Tetragonal Ti2Mo2AgCu5 from first principles

Ti2Mo2AgCu5 was derived from Ti2Ta2AgCu5 (P4mm; itself made from Ti2Cu3 by substitution) by replacing Ta by Mo.

VASP relaxed the cell in r2SCAN, with PBE PAW potentials (Ti_sv, Cu, Mo_sv, Ag), a 500 eV cutoff, Gaussian smearing of 0.1 eV. A copy was also relaxed with PBEsol (GPAW) and the machine-learned potential PET-OMat-S.

Computing times, on virtual CPUs of a shared AMD EPYC server
Method | k-points | One run
r2SCAN (VASP) | 11×11×3 | not given
r2SCAN (GPAW) | 11×11×3 | 17 min on 8 CPUs
PBEsol (GPAW) | 11×11×3 | 6.2 min on 8 CPUs
r2SCAN+rVV10 (VASP) | 11×11×3 | not given
PET-OMat-S | n/a | under 1 s on 1 CPU
One run is the wall time to compute the 10-atom cell from scratch, at fixed geometry with those k-points, plus any analysis of its bands, orbitals and charges, which differs between methods.

A machine-learned potential finds that this structure, once disturbed, distorts and gains at least 5 meV per atom. r2SCAN tends to overstate a metal's moments. The density of states is a broadened average over interpolated bands, and can be 20% or more from the value at the Fermi level itself. The spins were started parallel, and another order may lie lower.

data_Ti2Mo2AgCu5
_symmetry_space_group_name_H-M 'P4mm'
_symmetry_Int_Tables_number 99
_cell_length_a 3.174
_cell_length_b 3.174
_cell_length_c 13.97
_cell_angle_alpha 90
_cell_angle_beta 90
_cell_angle_gamma 90
loop_
_atom_site_label
_atom_site_fract_x
_atom_site_fract_y
_atom_site_fract_z
Ti1 0.5 0.5 0.8524
Ti2 0 0 0.1387
Cu1 0.5 0.5 0.0395
Cu2 0.5 0.5 0.2357
Cu3 0.5 0.5 0.6681
Cu4 0 0 0.7532
Cu5 0 0 0.9509
Ag1 0 0 0.3364
Mo1 0.5 0.5 0.4655
Mo2 0 0 0.5596

Property | Method and value
Formation energy (eV/atom) | r2SCAN gives 0.080, PBEsol gives 0.060, PET-OMat-S gives 0.078
Spin moment per atom (μB) | r2SCAN gives 0.07, PBEsol gives 0.04
Volume per atom (Å³) | r2SCAN gives 14.08, PBEsol gives 13.81, PET-OMat-S gives 14.32
Density of states at E_F (states/eV per atom) | r2SCAN gives 0.43, PBEsol gives 0.54

It has no band gap in r2SCAN, and the states at the Fermi level are mainly Mo d and Ti d.

At 0 K, PET-OMat-S finds it unstable, with imaginary vibration at the zone centre (down to 116i cm⁻¹). In r2SCAN it is unstable against its elements.